MnW3Fe2B4 (Amm2)

This crystal was derived from Mn2FeB2 (P4/mbm) by replacing 75% of the Mn by W in an ordered pattern.

VASP relaxed the cell in PBEsol, with PBE PAW potentials (B, Mn_pv, Fe, W_sv), a 520 eV cutoff, Gaussian smearing of 0.1 eV. That geometry also served for r2SCAN (GPAW) and TM (VASP). A copy was also relaxed with the machine-learned potential SevenNet-l3i5.

Computing times, on virtual CPUs of a shared Intel Xeon server
Method | k-points | One run
PBEsol (VASP) | 6×6×11 | not given
r2SCAN (GPAW) | 6×6×11 | 3.9 min on 8 CPUs
TM (VASP) | 6×6×11 | not given
SevenNet-l3i5 | n/a | under 1 s on 1 CPU
PBEsol+DMFT (w2dynamics) | 12×6×6 | not given
One run is the wall time to compute the 10-atom cell from scratch, at fixed geometry with those k-points, plus any analysis of its bands, orbitals and charges, which differs between methods. DMFT's k-points and times are for primitive cells, which can have fewer atoms, and one run covers its bands and all the iterations of its loop.

The formation energy's elemental references include antiferromagnetic fcc Mn. TM is Tao and Mo's meta-GGA, which comes from an expansion of the density matrix. The density of states is a broadened average over interpolated bands, and can be 20% or more from the value at the Fermi level itself. The spins were started parallel, and another order may lie lower.

data_MnW3Fe2B4
_symmetry_space_group_name_H-M 'Amm2'
_symmetry_Int_Tables_number 38
_cell_length_a 3.14
_cell_length_b 7.974
_cell_length_c 7.891
_cell_angle_alpha 90
_cell_angle_beta 90
_cell_angle_gamma 90
loop_
_atom_site_label
_atom_site_fract_x
_atom_site_fract_y
_atom_site_fract_z
B1 0.5 0.1126 0.0105
B2 0.5 0 0.6133
B3 0.5 0 0.3739
W1 0 0.1777 0.4965
W2 0 0 0.8261
Mn1 0 0 0.1781
Fe1 0.5 0.2467 0.2473

Formation energy (eV/atom): PBEsol gives −0.433, SevenNet-l3i5 gives −0.383
Spin moment per atom (μB): PBEsol gives 0.48, r2SCAN gives 0.66, TM gives 0.56
Volume per atom (Å³): PBEsol gives 9.88, SevenNet-l3i5 gives 10.15
Bulk modulus (GPa): SevenNet-l3i5 gives 316
Density of states within 0.4 eV of E_F (states/eV per atom): PBEsol gives 0.61, r2SCAN gives 0.39, TM gives 0.50

It has no band gap in PBEsol, and the states at the Fermi level are mainly Fe d, W d and Mn d. Dynamical mean-field theory (PBEsol+DMFT in w2dynamics; U = 6.6 eV and J = 0.82 eV on Fe d; U = 6 eV and J = 0.76 eV on Mn d) describes the paramagnet at 600 K. Such results depend on U and J. The paramagnet is a metal whose quasiparticles are damped, so its mass enhancement is rough. It has a mass enhancement of 3.0 and unscreened d moments of up to 1.4 μB.

At 0 K, SevenNet-l3i5 finds no imaginary vibration in a supercell of 20 atoms. Its PBEsol energy of mixing from Mn2FeB2 and W2FeB2 in the P4/mbm structure is +7 meV/atom.